Relaxed structures: SnCu

The amount of Au in SnCu was varied, by putting it in place of one Cu atom in cells of 32, 16 and 8 atoms. In each cell the atoms and the lattice relaxed.

SnCu (P63/mmc), relaxed in SCAN (VASP):
{"group": "P6_3/mmc", "cell": {"a": 4.11, "c": 5.004}, "sites": [["Cu", "2a", 0, 0, 0], ["Sn", "2c", "1/3", "2/3", 0.25]]}

Au substituting for Cu in SnCu (P63/mmc), 6.25% Au, relaxed in LDA (VASP):
{"group": "P-3m1", "cell": {"a": 8.184, "c": 9.945}, "sites": [["Au", "1a", 0, 0, 0], ["Cu", "1b", 0, 0, 0.5], ["Cu", "2c", 0, 0, 0.2576], ["Cu", "3e", 0, 0.5, 0], ["Cu", "3f", 0, 0.5, 0.5], ["Cu", "6i", 0.0037, 0.5018, 0.749], ["Sn", "2d", "1/3", "2/3", 0.3774], ["Sn", "2d", "1/3", "2/3", 0.8765], ["Sn", "6i", 0.1674, 0.3347, 0.624], ["Sn", "6i", 0.1714, 0.3429, 0.1311]]}

Au substituting for Cu in SnCu (P63/mmc), 12.5% Au, relaxed in LDA (VASP):
{"group": "C2/m", "cell": {"a": 10.004, "b": 8.203, "c": 8.713, "beta": 124.93}, "sites": [["Au", "2a", 0, 0, 0], ["Cu", "2b", 0, 0.5, 0], ["Cu", "4f", 0.25, 0.25, 0.5], ["Cu", "4h", 0, 0.2546, 0.5], ["Cu", "4i", 0.2404, 0.5, 0.9943], ["Sn", "4i", 0.0431, 0, 0.3422], ["Sn", "4i", 0.0451, 0.5, 0.3344], ["Sn", "8j", 0.2163, 0.2566, 0.1727]]}

Au substituting for Cu in SnCu (P63/mmc), 25% Au, relaxed in LDA (VASP):
8
Lattice="4.1336 0 0 -2.0668 3.5798 0 0 0 10.1406" pbc="T T T"
Au 0 0 0
Sn 0 2.387 1.45
Cu 0 0 2.629
Sn 2.067 1.193 3.86
Cu 0 0 5.07
Sn 0 2.387 6.281
Cu 0 0 7.512
Sn 2.067 1.193 8.691

Au substituting for Cu in SnCu (P63/mmc), 25% Au, relaxed in PBEsol (GPAW):
8
Lattice="4.1714 0 0 -2.0857 3.6125 0 0 0 10.252" pbc="T T T"
Au 0 0 0
Sn 0 2.408 1.459
Cu 0 0 2.657
Sn 2.086 1.204 3.897
Cu 0 0 5.126
Sn 0 2.408 6.355
Cu 0 0 7.595
Sn 2.086 1.204 8.793

Au substituting for Cu in SnCu (P63/mmc), 25% Au, relaxed in SCAN (VASP):
8
Lattice="4.1757 0 0 -2.0878 3.6162 0 0 0 10.2122" pbc="T T T"
Au 0 0 0
Sn 0 2.411 1.419
Cu 0 0 2.648
Sn 2.088 1.205 3.887
Cu 0 0 5.106
Sn 0 2.411 6.325
Cu 0 0 7.564
Sn 2.088 1.205 8.793
